Computed properties of VRe3 (Cmmm)

This crystal was modelled from VMo3 (Cmmm; itself made from Mo by substitution) by replacing Mo by Re.

Method
VASP relaxed the cell in PBEsol, with PBE PAW potentials (V_sv, Re), a 500 eV cutoff, Gaussian smearing of 0.1 eV. That geometry also served for SCAN (VASP). A copy was also relaxed with the machine-learned potential PET-OMat-S.

Computing times, on virtual CPUs of a shared server
Method | k-points | One run
PBEsol (VASP) | 15×15×5 | 3 min on 1 CPU
SCAN (VASP) | 15×15×5 | 6.6 min on 2 CPUs
PET-OMat-S | n/a | under 1 s on 1 CPU
One run is the wall time to compute the 4-atom cell from scratch, at fixed geometry with those k-points, plus any analysis of its bands, orbitals and charges, which differs between methods.

A machine-learned potential finds that this structure, once disturbed, distorts and gains at least 74 meV per atom. The density of states is a broadened average over interpolated bands, and can be 20% or more from the value at the Fermi level itself. The Fermi velocity is from interpolated bands, which at times puts it 10 to 20% too low.

Structure
The crystal is orthorhombic (Cmmm). Its primitive cell in fractional coordinates:
a, b, c = 2.66, 2.66, 8.595 Å; α, β, γ = 90°, 90°, 110.82°
V 0 0 0
Re 0.5 0.5 0.2408
Re 0 0 0.5
Re 0.5 0.5 0.7592

Properties
Property | Method and value
Formation energy (eV/atom) | PBEsol gives 0.028, PET-OMat-S gives 0.029
Volume per atom (Å³) | PBEsol gives 14.21, PET-OMat-S gives 14.71
Density of states at E_F (states/eV per atom) | PBEsol gives 0.91, SCAN gives 0.80
Mean Fermi velocity (10⁵ m/s) | PBEsol gives 5.3, SCAN gives 5.8

It has no band gap in PBEsol, and the states at the Fermi level are mainly Re d and V d.

Stability
At 0 K, PET-OMat-S finds it unstable against strain. In PBEsol it is unstable against its elements.